Relaxed structures: YSc4N5

In YSc4N5, one N atom in 15 (next to 6 Sc) was replaced by C, O or S. All runs used one cell of 30 atoms, in which the atoms and the lattice relaxed.

C substituting for N (next to 6 Sc) in YSc4N5 (C2/m), 1 in 15, spin-polarized, relaxed in PBE (Quantum ESPRESSO):
{"group": "C2/m", "cell": {"a": 10.792, "b": 9.768, "c": 7.999, "beta": 119.44}, "sites": [["C", "2d", 0, 0.5, 0.5], ["N", "4h", 0, 0.1654, 0.5], ["N", "4i", 0.1048, 0, 0.8932], ["N", "4i", 0.2062, 0.5, 0.3082], ["N", "8j", 0.1048, 0.3324, 0.8949], ["N", "8j", 0.2042, 0.167, 0.3089], ["Sc", "4i", 0.1028, 0, 0.4069], ["Sc", "4i", 0.1982, 0.5, 0.7989], ["Sc", "8j", 0.102, 0.3322, 0.404], ["Sc", "8j", 0.1961, 0.1668, 0.7946], ["Y", "2b", 0, 0.5, 0], ["Y", "4g", 0, 0.1668, 0]]}

O substituting for N (next to 6 Sc) in YSc4N5 (C2/m), 1 in 15, relaxed in PBE (Quantum ESPRESSO):
{"group": "C2/m", "cell": {"a": 10.765, "b": 9.73, "c": 7.963, "beta": 119.45}, "sites": [["N", "4h", 0, 0.1675, 0.5], ["N", "4i", 0.1069, 0, 0.8965], ["N", "4i", 0.204, 0.5, 0.3107], ["N", "8j", 0.1031, 0.334, 0.8892], ["N", "8j", 0.2051, 0.167, 0.3098], ["O", "2d", 0, 0.5, 0.5], ["Sc", "4i", 0.1024, 0, 0.406], ["Sc", "4i", 0.2007, 0.5, 0.8024], ["Sc", "8j", 0.1034, 0.3305, 0.4029], ["Sc", "8j", 0.1957, 0.167, 0.7939], ["Y", "2b", 0, 0.5, 0], ["Y", "4g", 0, 0.1671, 0]]}

S substituting for N (next to 6 Sc) in YSc4N5 (C2/m), 1 in 15, relaxed in PBE (Quantum ESPRESSO):
{"group": "C2/m", "cell": {"a": 10.894, "b": 9.841, "c": 8.047, "beta": 119.46}, "sites": [["N", "4h", 0, 0.1647, 0.5], ["N", "4i", 0.1042, 0, 0.8934], ["N", "4i", 0.2065, 0.5, 0.3084], ["N", "8j", 0.1052, 0.3328, 0.8954], ["N", "8j", 0.2038, 0.1675, 0.3078], ["S", "2d", 0, 0.5, 0.5], ["Sc", "4i", 0.1027, 0, 0.4083], ["Sc", "4i", 0.2103, 0.5, 0.8214], ["Sc", "8j", 0.1079, 0.3227, 0.3972], ["Sc", "8j", 0.1947, 0.1676, 0.7933], ["Y", "2b", 0, 0.5, 0], ["Y", "4g", 0, 0.1674, 0]]}
